Relaxed structures: Ga2Al4P5As

Biaxial strain was applied to Ga2Al4P5As in the (001) plane. Positive strain is tensile. Indices refer to the conventional cell of the ordered crystal (Cm). The atoms and the rest of the lattice relaxed, so that the only stress is the imposed one.

Ga2Al4P5As (Cm), +1% biaxial strain in the (001) plane, relaxed in r2SCAN (VASP):
{"group": "Cm", "cell": {"a": 13.02, "b": 3.929, "c": 10.92, "beta": 115.32}, "sites": [["Al", "2a", 0.0046, 0, 0.4991], ["Al", "2a", 0.163, 0.5, 0.3273], ["Al", "2a", 0.3322, 0, 0.1653], ["Al", "2a", 0.499, 0.5, 0.9997], ["As", "2a", 0.334, 0.5, 0.5414], ["Ga", "2a", 0.1655, 0.5, 0.834], ["Ga", "2a", 0.3338, 0, 0.6732], ["P", "2a", 0.0003, 0.5, 0.373], ["P", "2a", 0.001, 0.5, 0.8783], ["P", "2a", 0.1662, 0, 0.206], ["P", "2a", 0.1671, 0, 0.7108], ["P", "2a", 0.3333, 0.5, 0.0418]]}

Ga2Al4P5As (Cm), +1% biaxial strain in the (001) plane, relaxed in PBEsol (VASP):
{"group": "Cm", "cell": {"a": 13.016, "b": 3.927, "c": 10.905, "beta": 115.32}, "sites": [["Al", "2a", 0.0049, 0, 0.4994], ["Al", "2a", 0.1629, 0.5, 0.3272], ["Al", "2a", 0.3321, 0, 0.165], ["Al", "2a", 0.4989, 0.5, 0.9995], ["As", "2a", 0.3341, 0.5, 0.542], ["Ga", "2a", 0.1653, 0.5, 0.8338], ["Ga", "2a", 0.3338, 0, 0.6737], ["P", "2a", 0.0002, 0.5, 0.3729], ["P", "2a", 0.0012, 0.5, 0.878], ["P", "2a", 0.1662, 0, 0.2059], ["P", "2a", 0.1675, 0, 0.7114], ["P", "2a", 0.3329, 0.5, 0.0412]]}

Ga2Al4P5As (Cm), +2% biaxial strain in the (001) plane, relaxed in r2SCAN (VASP):
{"group": "Cm", "cell": {"a": 13.149, "b": 3.968, "c": 10.848, "beta": 115.43}, "sites": [["Al", "2a", 0.0044, 0, 0.4988], ["Al", "2a", 0.1627, 0.5, 0.327], ["Al", "2a", 0.332, 0, 0.1652], ["Al", "2a", 0.4987, 0.5, 0.9997], ["As", "2a", 0.3343, 0.5, 0.5414], ["Ga", "2a", 0.1651, 0.5, 0.834], ["Ga", "2a", 0.3335, 0, 0.6729], ["P", "2a", 0.0007, 0.5, 0.3731], ["P", "2a", 0.0011, 0.5, 0.8786], ["P", "2a", 0.1665, 0, 0.2062], ["P", "2a", 0.1674, 0, 0.7109], ["P", "2a", 0.3335, 0.5, 0.0422]]}

Ga2Al4P5As (Cm), +2% biaxial strain in the (001) plane, relaxed in PBEsol (VASP):
{"group": "Cm", "cell": {"a": 13.146, "b": 3.965, "c": 10.825, "beta": 115.42}, "sites": [["Al", "2a", 0.0047, 0, 0.4991], ["Al", "2a", 0.1626, 0.5, 0.3268], ["Al", "2a", 0.3318, 0, 0.165], ["Al", "2a", 0.4986, 0.5, 0.9994], ["As", "2a", 0.3343, 0.5, 0.5419], ["Ga", "2a", 0.165, 0.5, 0.8338], ["Ga", "2a", 0.3335, 0, 0.6734], ["P", "2a", 0.0006, 0.5, 0.373], ["P", "2a", 0.0014, 0.5, 0.8783], ["P", "2a", 0.1665, 0, 0.2061], ["P", "2a", 0.1678, 0, 0.7115], ["P", "2a", 0.3332, 0.5, 0.0416]]}

Ga2Al4P5As (Cm), +3% biaxial strain in the (001) plane, relaxed in r2SCAN (VASP):
{"group": "Cm", "cell": {"a": 13.278, "b": 4.007, "c": 10.776, "beta": 115.53}, "sites": [["Al", "2a", 0.0042, 0, 0.4985], ["Al", "2a", 0.1625, 0.5, 0.3267], ["Al", "2a", 0.3318, 0, 0.1651], ["Al", "2a", 0.4985, 0.5, 0.9996], ["As", "2a", 0.3346, 0.5, 0.5414], ["Ga", "2a", 0.1648, 0.5, 0.8339], ["Ga", "2a", 0.3333, 0, 0.6727], ["P", "2a", 0.0011, 0.5, 0.3732], ["P", "2a", 0.0012, 0.5, 0.879], ["P", "2a", 0.1668, 0, 0.2063], ["P", "2a", 0.1676, 0, 0.711], ["P", "2a", 0.3337, 0.5, 0.0425]]}

Ga2Al4P5As (Cm), +3% biaxial strain in the (001) plane, relaxed in PBEsol (VASP):
{"group": "Cm", "cell": {"a": 13.275, "b": 4.004, "c": 10.744, "beta": 115.5}, "sites": [["Al", "2a", 0.0044, 0, 0.4987], ["Al", "2a", 0.1623, 0.5, 0.3264], ["Al", "2a", 0.3316, 0, 0.1649], ["Al", "2a", 0.4983, 0.5, 0.9994], ["As", "2a", 0.3346, 0.5, 0.5418], ["Ga", "2a", 0.1648, 0.5, 0.8338], ["Ga", "2a", 0.3333, 0, 0.6732], ["P", "2a", 0.001, 0.5, 0.3731], ["P", "2a", 0.0015, 0.5, 0.8787], ["P", "2a", 0.1668, 0, 0.2062], ["P", "2a", 0.1681, 0, 0.7117], ["P", "2a", 0.3334, 0.5, 0.042]]}

Ga2Al4P5As (Cm), +3% biaxial strain in the (001) plane, other dimensions held, relaxed in r2SCAN (VASP):
{"group": "Cm", "cell": {"a": 13.278, "b": 4.007, "c": 11.059, "beta": 115.91}, "sites": [["Al", "2a", 0.0043, 0, 0.4986], ["Al", "2a", 0.1626, 0.5, 0.3269], ["Al", "2a", 0.3319, 0, 0.1651], ["Al", "2a", 0.4988, 0.5, 0.9995], ["As", "2a", 0.3344, 0.5, 0.5417], ["Ga", "2a", 0.1651, 0.5, 0.8338], ["Ga", "2a", 0.3335, 0, 0.6727], ["P", "2a", 0.0008, 0.5, 0.3733], ["P", "2a", 0.0011, 0.5, 0.8787], ["P", "2a", 0.1665, 0, 0.2064], ["P", "2a", 0.1673, 0, 0.7108], ["P", "2a", 0.3337, 0.5, 0.0424]]}

Ga2Al4P5As (Cm), +3% biaxial strain in the (001) plane, other dimensions held, relaxed in PBEsol (VASP):
{"group": "Cm", "cell": {"a": 13.274, "b": 4.004, "c": 11.044, "beta": 115.87}, "sites": [["Al", "2a", 0.0044, 0, 0.4989], ["Al", "2a", 0.1625, 0.5, 0.3267], ["Al", "2a", 0.3318, 0, 0.1648], ["Al", "2a", 0.4987, 0.5, 0.9993], ["As", "2a", 0.3343, 0.5, 0.5422], ["Ga", "2a", 0.1652, 0.5, 0.8337], ["Ga", "2a", 0.3335, 0, 0.6733], ["P", "2a", 0.0007, 0.5, 0.3732], ["P", "2a", 0.0014, 0.5, 0.8784], ["P", "2a", 0.1665, 0, 0.2063], ["P", "2a", 0.1677, 0, 0.7114], ["P", "2a", 0.3334, 0.5, 0.0419]]}
